Relaxed structures: BP

Sheets with different numbers of (010) layers were taken from layered BP, stacked as in the bulk. Each sheet stands free in vacuum, and its atoms and in-plane lattice relaxed.

BP (Fmm2), relaxed in rev-vdW-DF2 (Quantum ESPRESSO):
{"group": "Fmm2", "cell": {"a": 3.217, "b": 7.302, "c": 5.556}, "sites": [["B", "4a", 0, 0, 0.9998], ["P", "4a", 0, 0, 0.3335]]}

A sheet of BP (Fmm2), 1 layer, relaxed in rev-vdW-DF2 (Quantum ESPRESSO):
2
Lattice="3.2127 -0.0037 0 -1.6032 2.7841 0 0 0 13" pbc="T T F"
B 0 0 6.5
P 1.607 0.926 6.5

A sheet of BP (Fmm2), 1 layer, relaxed in LDA (GPAW):
2
Lattice="3.1804 -0.0036 0 -1.5871 2.7561 0 0 0 13" pbc="T T F"
B 0 0 6.5
P 1.591 0.916 6.5

A sheet of BP (Fmm2), 2 layers, relaxed in rev-vdW-DF2 (Quantum ESPRESSO):
4
Lattice="3.2113 -0.0017 0 -1.6008 2.7839 0 0 0 16.6734" pbc="T T F"
B 0 0 6.487
P 1.607 0.927 6.487
B 0.806 1.391 10.186
P -0.799 2.32 10.186

A sheet of BP (Fmm2), 2 layers, relaxed in LDA (GPAW):
4
Lattice="3.1791 -0.0014 0 -1.5845 2.7561 0 0 0 16.6734" pbc="T T F"
B 0 0 6.517
P 1.591 0.918 6.521
B 0.798 1.377 10.156
P -0.791 2.297 10.152

A sheet of BP (Fmm2), 3 layers, relaxed in rev-vdW-DF2 (Quantum ESPRESSO):
6
Lattice="3.2129 -0.0037 0 -1.6033 2.7843 0 0 0 20.3467" pbc="T T F"
P 1.875 0.771 6.559
B -1.335 2.629 6.572
B 0.269 1.7 10.173
P -1.336 2.63 10.173
P 1.875 0.771 13.788
B -1.335 2.629 13.775

A sheet of BP (Fmm2), 3 layers, relaxed in LDA (GPAW):
6
Lattice="3.1809 -0.0037 0 -1.5874 2.7565 0 0 0 20.3467" pbc="T T F"
P 1.857 0.763 6.628
B -1.322 2.603 6.639
B 0.266 1.683 10.173
P -1.323 2.603 10.173
P 1.857 0.763 13.719
B -1.322 2.603 13.708

A sheet of BP (Fmm2), 5 layers, relaxed in rev-vdW-DF2 (Quantum ESPRESSO):
10
Lattice="3.2133 -0.0037 0 -1.6035 2.7846 0 0 0 27.6934" pbc="T T F"
P 1.933 0.737 6.639
B -1.278 2.596 6.654
B 0.317 1.673 10.258
P -1.289 2.602 10.259
P 1.932 0.738 13.847
B -1.279 2.597 13.847
B 0.317 1.673 17.435
P -1.289 2.602 17.435
B -1.278 2.596 21.039
P 1.933 0.737 21.054

A sheet of BP (Fmm2), 5 layers, relaxed in LDA (GPAW):
10
Lattice="3.1809 -0.0036 0 -1.5873 2.7566 0 0 0 27.6934" pbc="T T F"
P 1.913 0.731 6.772
B -1.266 2.571 6.783
B 0.321 1.652 10.316
P -1.269 2.572 10.316
P 1.901 0.737 13.847
B -1.277 2.577 13.847
B 0.321 1.652 17.378
P -1.269 2.572 17.378
P 1.913 0.731 20.921
B -1.266 2.571 20.91
